Relaxed structures: PdPtGeSi

Hydrostatic pressure was applied to PdPtGeSi. The atoms and the lattice relaxed at each pressure.

PdPtGeSi (Pm), at 2.5 GPa, relaxed in PBE:
{"group": "Pm", "cell": {"a": 5.686, "b": 3.6, "c": 6.152, "beta": 90.19}, "sites": [["Ge", "1a", 0.8149, 0, 0.4175], ["Ge", "1b", 0.1815, 0.5, 0.5837], ["Pd", "1a", 0.4997, 0, 0.7024], ["Pd", "1b", 0.0055, 0.5, 0.1848], ["Pt", "1a", 0.9935, 0, 0.8222], ["Pt", "1b", 0.497, 0.5, 0.291], ["Si", "1a", 0.3192, 0, 0.0775], ["Si", "1b", 0.6885, 0.5, 0.9209]]}

PdPtGeSi (Pm), at 5 GPa, relaxed in PBE:
{"group": "Pm", "cell": {"a": 5.661, "b": 3.579, "c": 6.121, "beta": 90.19}, "sites": [["Ge", "1a", 0.8163, 0, 0.4178], ["Ge", "1b", 0.1807, 0.5, 0.5834], ["Pd", "1a", 0.4987, 0, 0.7012], ["Pd", "1b", 0.0066, 0.5, 0.1844], ["Pt", "1a", 0.9924, 0, 0.8224], ["Pt", "1b", 0.4983, 0.5, 0.2925], ["Si", "1a", 0.3201, 0, 0.0773], ["Si", "1b", 0.687, 0.5, 0.9211]]}

PdPtGeSi (Pm), at 7.5 GPa, relaxed in PBE:
{"group": "Pm", "cell": {"a": 5.637, "b": 3.559, "c": 6.093, "beta": 90.19}, "sites": [["Ge", "1a", 0.8175, 0, 0.418], ["Ge", "1b", 0.1799, 0.5, 0.5831], ["Pd", "1a", 0.4978, 0, 0.7001], ["Pd", "1b", 0.0075, 0.5, 0.1839], ["Pt", "1a", 0.9915, 0, 0.8226], ["Pt", "1b", 0.4993, 0.5, 0.2939], ["Si", "1a", 0.321, 0, 0.0771], ["Si", "1b", 0.6856, 0.5, 0.9213]]}

PdPtGeSi (Pm), at 10 GPa, relaxed in PBE:
{"group": "Pm", "cell": {"a": 5.614, "b": 3.541, "c": 6.068, "beta": 90.19}, "sites": [["Ge", "1a", 0.8186, 0, 0.4182], ["Ge", "1b", 0.1791, 0.5, 0.5829], ["Pd", "1a", 0.497, 0, 0.6992], ["Pd", "1b", 0.0084, 0.5, 0.1836], ["Pt", "1a", 0.9906, 0, 0.8228], ["Pt", "1b", 0.5003, 0.5, 0.2951], ["Si", "1a", 0.3218, 0, 0.0768], ["Si", "1b", 0.6843, 0.5, 0.9215]]}
